Relaxed structures: Li2Se

In Li2Se, every Li atom was replaced by Na, K or Rb. Each began in the structure of Li2Se, and the atoms and the lattice relaxed within its symmetry.

Na2Se (Fm-3m), relaxed in PBE (Quantum ESPRESSO):
{"group": "Fm-3m", "cell": {"a": 6.856}, "sites": [["Na", "8c", 0.25, 0.25, 0.25], ["Se", "4a", 0, 0, 0]]}
